Relaxed structures: La3Al11

In La3Al11, one La atom in 6 (site 2 of 2) was replaced by Sc or Y. All runs used one cell of 28 atoms, in which the atoms and the lattice relaxed.

La3Al11 (C2/m), relaxed in PBEsol (VASP):
{"group": "C2/m", "cell": {"a": 13.733, "b": 10.059, "c": 4.401, "beta": 108.6}, "sites": [["Al", "2a", 0, 0, 0], ["Al", "4h", 0, 0.214, 0.5], ["Al", "8j", 0.1368, 0.2255, 0.1367], ["Al", "8j", 0.1652, 0.3682, 0.665], ["La", "2b", 0, 0.5, 0], ["La", "4i", 0.1838, 0, 0.6837]]}

Sc substituting for La (site 2 of 2) in La3Al11 (C2/m), 1 in 6, relaxed in PBEsol (VASP):
28
Lattice="2.1798 -5.0034 6.4794 2.1798 5.0034 6.4794 -8.7015 0 -0.0059" pbc="T T T"
Al -8.642 0 0.034
Al -4.405 0 0.019
Sc -6.517 0 2.312
La -2.181 0 2.387
Al -4.402 -1.304 4.319
Al 0.062 -1.307 4.31
Al -4.402 1.304 4.319
Al 0.062 1.307 4.31
Al -6.513 -2.79 4.718
Al -2.18 -2.723 4.689
Al -2.18 2.723 4.689
Al -6.513 2.79 4.718
Al -4.339 -2.9 6.501
Al -0.001 -2.857 6.477
La -6.52 0 6.471
La -2.175 0 6.465
Al -4.339 2.9 6.501
Al -0.001 2.857 6.477
Al -2.213 -2.78 8.269
Al 2.221 -2.791 8.257
Al -2.213 2.78 8.269
Al 2.221 2.791 8.257
Al -4.355 -1.311 8.622
Al 0.012 -1.333 8.614
Al -4.355 1.311 8.622
Al 0.012 1.333 8.614
La -2.164 0 10.542
La 2.177 0 10.596

Y substituting for La (site 2 of 2) in La3Al11 (C2/m), 1 in 6, relaxed in PBEsol (VASP):
28
Lattice="2.1911 -5.0156 6.4894 2.1911 5.0156 6.4894 -8.7461 0 -0.0061" pbc="T T T"
Al -8.718 0 0.013
Al -4.401 0 0.007
Y -6.555 0 2.362
La -2.189 0 2.385
Al -4.394 -1.313 4.332
Al 0.03 -1.315 4.332
Al -4.394 1.313 4.332
Al 0.03 1.315 4.332
Al -6.551 -2.77 4.707
Al -2.188 -2.743 4.706
Al -2.188 2.743 4.706
Al -6.551 2.77 4.707
Al -4.368 -2.886 6.498
Al 0.006 -2.866 6.488
La -6.554 0 6.48
La -2.184 0 6.48
Al -4.368 2.886 6.498
Al 0.006 2.866 6.488
Al -2.204 -2.768 8.269
Al 2.213 -2.773 8.269
Al -2.204 2.768 8.269
Al 2.213 2.773 8.269
Al -4.372 -1.317 8.63
Al 0.008 -1.33 8.632
Al -4.372 1.317 8.63
Al 0.008 1.33 8.632
La -2.176 0 10.574
La 2.191 0 10.604
